Computed properties of ZrTi2PdNi3P4 (Pm)

This crystal was derived from Zr3PdNi3As4 (Pm) by replacing As by P, then replacing 66.7% of the Zr by Ti in an ordered pattern.

r2SCAN: meta-GGA DFT (VASP), gave the structure
HSE06: hybrid DFT (VASP), at the r2SCAN geometry
SevenNet-l3i5: machine-learned potential, relaxed for itself

Computing times, on virtual CPUs of a shared Intel Xeon server
Method | k-points | One run
r2SCAN (VASP) | 5×9×5 | not given
r2SCAN (GPAW) | 5×9×5 | 7.2 min on 8 CPUs
HSE06 (VASP) | 6×10×6 | not given
SevenNet-l3i5 | n/a | under 1 s on 1 CPU
PBEsol+DMFT (w2dynamics) | 10×6×6 | not given
One run is the wall time to compute the 11-atom cell from scratch, at fixed geometry with those k-points, plus any analysis of its bands, orbitals and charges, which differs between methods. HSE06 (VASP) takes its exact exchange from every second k-point along each axis. DMFT's k-points and times are for primitive cells, which can have fewer atoms, and one run covers its bands and all the iterations of its loop.

The properties listed below are for a state with no moment on Ni. The formation energy's elemental references include orthorhombic P. HSE06 tends to make a metal's bands too wide and its moments too large, so a GGA is often nearer to measurement. The density of states is a broadened average over interpolated bands, and can be 20% or more from the value at the Fermi level itself.

The crystal is monoclinic (Pm). Its primitive cell in POSCAR format:
ZrTi2PdNi3P4
1.0
6.1822 0 -0.002
0 3.6403 0
-0.1324 0 6.9284
Ni P Ti Zr Pd
3 4 2 1 1
Direct
0.6048 0 0.7668
0.1238 0 0.3913
0.3338 0.5 0.8798
0.7344 0 0.4756
0.2268 0 0.7022
0.7214 0.5 0.9242
0.2092 0.5 0.2001
0.0027 0 0.9866
0.4441 0.5 0.5151
0.5025 0 0.1443
0.8347 0.5 0.2743

Method | Formation energy (eV/atom) | Volume per atom (Å³) | Bulk modulus (GPa) | Density of states within 0.4 eV of E_F (states/eV per atom)
r2SCAN | −0.993 | 14.17 | n/a | 0.40
HSE06 | n/a | n/a | n/a | 0.22
SevenNet-l3i5 | −0.987 | 14.27 | 151 | n/a

It has no band gap in r2SCAN, and the states at the Fermi level are mainly Ti d and Ni d. It has none in HSE06 either. Dynamical mean-field theory (PBEsol+DMFT in w2dynamics; U = 8.5 eV and J = 0.93 eV on Ni d; U = 5.1 eV and J = 0.7 eV on Pd d; U = 3.7 eV and J = 0.57 eV on Ti d; a static U of 2 eV on P p) describes the paramagnet at 600 K. Such results depend on U and J, and some true Mott insulators stay metals. The paramagnet is a Fermi liquid. It has a mass enhancement of 1.2 and no large unscreened d moment.

At 0 K, SevenNet-l3i5 finds no imaginary vibration in a supercell of 22 atoms. Its r2SCAN energy of mixing from Zr3PdNi3P4 and Ti3PdNi3P4 in the Pm structure is +16 meV/atom.